Relaxed structures: Cd2SSe

In Cd2SSe, every Cd atom was replaced by Zn, Hg or Pb. Each began in the structure of Cd2SSe, and the atoms and the lattice relaxed within its symmetry.

Zn2SSe (R-3m), unstable to distortion according to a learned potential, relaxed in PBE (GPAW):
{"group": "R-3m", "cell": {"a": 3.69, "c": 18.218}, "sites": [["S", "3a", 0, 0, 0], ["Se", "3b", 0, 0, 0.5], ["Zn", "6c", 0, 0, 0.254]]}

Hg2SSe (R-3m), held on the lattice of Cd2SSe, relaxed in PBE (GPAW):
{"group": "R-3m", "cell": {"a": 3.963, "c": 19.455}, "sites": [["Hg", "6c", 0, 0, 0.2532], ["S", "3a", 0, 0, 0], ["Se", "3b", 0, 0, 0.5]]}
